Relaxed structures: Au3Cu5Sb8

Biaxial strain was applied to Au3Cu5Sb8 in the (0001) plane. Positive strain is tensile. The atoms and the rest of the lattice relaxed, so that the only stress is the imposed one.

Au3Cu5Sb8 (P-3m1), relaxed in r2SCAN (VASP):
{"group": "P-3m1", "cell": {"a": 4.279, "c": 21.081}, "sites": [["Au", "1b", 0, 0, 0.5], ["Au", "2c", 0, 0, 0.2456], ["Cu", "1a", 0, 0, 0], ["Cu", "2c", 0, 0, 0.1182], ["Cu", "2c", 0, 0, 0.3729], ["Sb", "2d", "1/3", "2/3", 0.1763], ["Sb", "2d", "1/3", "2/3", 0.4301], ["Sb", "2d", "1/3", "2/3", 0.6843], ["Sb", "2d", "1/3", "2/3", 0.9397]]}

Au3Cu5Sb8 (P-3m1), -2% biaxial strain in the (0001) plane, relaxed in r2SCAN (VASP):
{"group": "P-3m1", "cell": {"a": 4.193, "c": 21.531}, "sites": [["Au", "1b", 0, 0, 0.5], ["Au", "2c", 0, 0, 0.2452], ["Cu", "1a", 0, 0, 0], ["Cu", "2c", 0, 0, 0.1176], ["Cu", "2c", 0, 0, 0.3728], ["Sb", "2d", "1/3", "2/3", 0.1756], ["Sb", "2d", "1/3", "2/3", 0.4296], ["Sb", "2d", "1/3", "2/3", 0.6841], ["Sb", "2d", "1/3", "2/3", 0.9399]]}

Au3Cu5Sb8 (P-3m1), -2% biaxial strain in the (0001) plane, relaxed in PBEsol (VASP):
{"group": "P-3m1", "cell": {"a": 4.175, "c": 21.242}, "sites": [["Au", "1b", 0, 0, 0.5], ["Au", "2c", 0, 0, 0.2453], ["Cu", "1a", 0, 0, 0], ["Cu", "2c", 0, 0, 0.1179], ["Cu", "2c", 0, 0, 0.3727], ["Sb", "2d", "1/3", "2/3", 0.1759], ["Sb", "2d", "1/3", "2/3", 0.4301], ["Sb", "2d", "1/3", "2/3", 0.6847], ["Sb", "2d", "1/3", "2/3", 0.9403]]}

Au3Cu5Sb8 (P-3m1), -1% biaxial strain in the (0001) plane, relaxed in r2SCAN (VASP):
{"group": "P-3m1", "cell": {"a": 4.236, "c": 21.297}, "sites": [["Au", "1b", 0, 0, 0.5], ["Au", "2c", 0, 0, 0.2454], ["Cu", "1a", 0, 0, 0], ["Cu", "2c", 0, 0, 0.1179], ["Cu", "2c", 0, 0, 0.3729], ["Sb", "2d", "1/3", "2/3", 0.176], ["Sb", "2d", "1/3", "2/3", 0.4299], ["Sb", "2d", "1/3", "2/3", 0.6842], ["Sb", "2d", "1/3", "2/3", 0.9398]]}

Au3Cu5Sb8 (P-3m1), -1% biaxial strain in the (0001) plane, relaxed in PBEsol (VASP):
{"group": "P-3m1", "cell": {"a": 4.218, "c": 21.005}, "sites": [["Au", "1b", 0, 0, 0.5], ["Au", "2c", 0, 0, 0.2455], ["Cu", "1a", 0, 0, 0], ["Cu", "2c", 0, 0, 0.1182], ["Cu", "2c", 0, 0, 0.3728], ["Sb", "2d", "1/3", "2/3", 0.1763], ["Sb", "2d", "1/3", "2/3", 0.4304], ["Sb", "2d", "1/3", "2/3", 0.6848], ["Sb", "2d", "1/3", "2/3", 0.9402]]}

Au3Cu5Sb8 (P-3m1), +1% biaxial strain in the (0001) plane, relaxed in r2SCAN (VASP):
{"group": "P-3m1", "cell": {"a": 4.322, "c": 20.885}, "sites": [["Au", "1b", 0, 0, 0.5], ["Au", "2c", 0, 0, 0.2458], ["Cu", "1a", 0, 0, 0], ["Cu", "2c", 0, 0, 0.1185], ["Cu", "2c", 0, 0, 0.373], ["Sb", "2d", "1/3", "2/3", 0.1767], ["Sb", "2d", "1/3", "2/3", 0.4304], ["Sb", "2d", "1/3", "2/3", 0.6845], ["Sb", "2d", "1/3", "2/3", 0.9397]]}

Au3Cu5Sb8 (P-3m1), +1% biaxial strain in the (0001) plane, relaxed in PBEsol (VASP):
{"group": "P-3m1", "cell": {"a": 4.303, "c": 20.604}, "sites": [["Au", "1b", 0, 0, 0.5], ["Au", "2c", 0, 0, 0.2459], ["Cu", "1a", 0, 0, 0], ["Cu", "2c", 0, 0, 0.1187], ["Cu", "2c", 0, 0, 0.373], ["Sb", "2d", "1/3", "2/3", 0.177], ["Sb", "2d", "1/3", "2/3", 0.4309], ["Sb", "2d", "1/3", "2/3", 0.6851], ["Sb", "2d", "1/3", "2/3", 0.94]]}

Au3Cu5Sb8 (P-3m1), +2% biaxial strain in the (0001) plane, relaxed in r2SCAN (VASP):
{"group": "P-3m1", "cell": {"a": 4.365, "c": 20.716}, "sites": [["Au", "1b", 0, 0, 0.5], ["Au", "2c", 0, 0, 0.2459], ["Cu", "1a", 0, 0, 0], ["Cu", "2c", 0, 0, 0.1186], ["Cu", "2c", 0, 0, 0.3731], ["Sb", "2d", "1/3", "2/3", 0.177], ["Sb", "2d", "1/3", "2/3", 0.4306], ["Sb", "2d", "1/3", "2/3", 0.6847], ["Sb", "2d", "1/3", "2/3", 0.9396]]}

Au3Cu5Sb8 (P-3m1), +2% biaxial strain in the (0001) plane, relaxed in PBEsol (VASP):
{"group": "P-3m1", "cell": {"a": 4.346, "c": 20.45}, "sites": [["Au", "1b", 0, 0, 0.5], ["Au", "2c", 0, 0, 0.246], ["Cu", "1a", 0, 0, 0], ["Cu", "2c", 0, 0, 0.1188], ["Cu", "2c", 0, 0, 0.3731], ["Sb", "2d", "1/3", "2/3", 0.1774], ["Sb", "2d", "1/3", "2/3", 0.4312], ["Sb", "2d", "1/3", "2/3", 0.6853], ["Sb", "2d", "1/3", "2/3", 0.94]]}

Au3Cu5Sb8 (P-3m1), +2% biaxial strain in the (0001) plane, other dimensions held, relaxed in r2SCAN (VASP):
{"group": "P-3m1", "cell": {"a": 4.365, "c": 21.082}, "sites": [["Au", "1b", 0, 0, 0.5], ["Au", "2c", 0, 0, 0.2459], ["Cu", "1a", 0, 0, 0], ["Cu", "2c", 0, 0, 0.1186], ["Cu", "2c", 0, 0, 0.3731], ["Sb", "2d", "1/3", "2/3", 0.1771], ["Sb", "2d", "1/3", "2/3", 0.4305], ["Sb", "2d", "1/3", "2/3", 0.6845], ["Sb", "2d", "1/3", "2/3", 0.9393]]}

Au3Cu5Sb8 (P-3m1), +2% biaxial strain in the (0001) plane, other dimensions held, relaxed in PBEsol (VASP):
{"group": "P-3m1", "cell": {"a": 4.346, "c": 20.791}, "sites": [["Au", "1b", 0, 0, 0.5], ["Au", "2c", 0, 0, 0.246], ["Cu", "1a", 0, 0, 0], ["Cu", "2c", 0, 0, 0.1188], ["Cu", "2c", 0, 0, 0.3731], ["Sb", "2d", "1/3", "2/3", 0.1775], ["Sb", "2d", "1/3", "2/3", 0.4312], ["Sb", "2d", "1/3", "2/3", 0.6852], ["Sb", "2d", "1/3", "2/3", 0.9397]]}
